Relaxed structures: HfNbN2

One point defect at a time was put into HfNbN2: N vacancy; Nb vacancy. The perfect cell has 36 atoms. Its lattice was held, and the atoms relaxed.

A neutral N vacancy in HfNbN2 (P3m1), 36-atom cell, relaxed in PBEsol (VASP):
{"group": "R3m", "cell": {"a": 9.062, "c": 16.483}, "sites": [["Hf", "9b", 0.2217, 0.4434, 0.8344], ["Hf", "9b", 0.2218, 0.4436, 0.1659], ["Hf", "9b", 0.2219, 0.4439, 0.5001], ["N", "3a", 0, 0, 0.0813], ["N", "3a", 0, 0, 0.4103], ["N", "3a", 0, 0, 0.5848], ["N", "3a", 0, 0, 0.748], ["N", "3a", 0, 0, 0.919], ["N", "18c", 0.0006, 0.3339, 0.7484], ["N", "18c", 0.0024, 0.3338, 0.5859], ["Nb", "9b", 0.1067, 0.5533, 0.9986], ["Nb", "9b", 0.1106, 0.5553, 0.6673], ["Nb", "9b", 0.111, 0.5555, 0.3332]]}

A neutral Nb vacancy in HfNbN2 (P3m1), 36-atom cell, relaxed in PBEsol (VASP):
{"group": "R3m", "cell": {"a": 9.062, "c": 16.483}, "sites": [["Hf", "9b", 0.1082, 0.2164, 0.2729], ["Hf", "9b", 0.1085, 0.2169, 0.9502], ["Hf", "9b", 0.1091, 0.2181, 0.6102], ["N", "9b", 0.2151, 0.4303, 0.8617], ["N", "9b", 0.216, 0.432, 0.6954], ["N", "9b", 0.2206, 0.1103, 0.8603], ["N", "9b", 0.2214, 0.4428, 0.1908], ["N", "9b", 0.2215, 0.1108, 0.3626], ["N", "9b", 0.2219, 0.4439, 0.3628], ["Nb", "3a", 0, 0, 0.4436], ["Nb", "3a", 0, 0, 0.7782], ["Nb", "18c", 0.0006, 0.3381, 0.4443]]}
